Crystal record: KLi2AsO4 (I-42m)

KLi2AsO4 was built from KAg2AsO4 (I-42m) by replacing Ag by Li.

How was it computed?
We optimised the atoms and lattice with plane-wave PBEsol in our DFT code, keeping the symmetry. We then ran the hybrid HSE06 (VASP) on the result. For comparison we relaxed it with the machine-learned potential SevenNet-l3i5.

Computing times, on virtual CPUs of a shared Intel Xeon (Granite Rapids) server
Method | k-points | One run
PBEsol (our DFT code) | 6×6×6 | 20 s on 1 CPU
HSE06 (VASP) | 3×3×3 | not given
SevenNet-l3i5 | n/a | under 1 s on 1 CPU
One run is the wall time to compute the 8-atom cell from scratch, at fixed geometry with those k-points, plus any analysis of its bands, orbitals and charges, which differs between methods.

Where are the atoms?
The crystal is tetragonal (I-42m). Its primitive cell in JSON:
{"lattice_angstrom": [[-2.6459, 2.6459, 3.5292], [2.6459, -2.6459, 3.5292], [2.6459, 2.6459, -3.5292]], "species": ["O", "O", "O", "O", "K", "As", "Li", "Li"], "fractional": [[0.6731, 0.0423, 0.0], [0.9577, 0.9577, 0.6308], [0.3269, 0.3269, 0.3692], [0.0423, 0.6731, 0.0], [0.5, 0.5, 0.0], [0.0, 0.0, 0.0], [0.75, 0.25, 0.5], [0.25, 0.75, 0.5]]}

What does the calculation predict?
Property | PBEsol | HSE06 | SevenNet-l3i5
Band gap (eV) | 4.19 | 6.14 | n/a
Formation energy (eV/atom) | −1.871 | n/a | −1.820
Volume per atom (Å³) | 12.35 | n/a | 13.13
Bulk modulus (GPa) | 57 | n/a | 50
Harmonic-mean electron mass (m_e) | 0.537 | n/a | n/a
Shear modulus (GPa) | 33 | n/a | 29

In PBEsol the gap is indirect; the valence edge is mainly O p.

What is known of its stability?
At 0 K, PBEsol finds no imaginary vibration at the zone centre.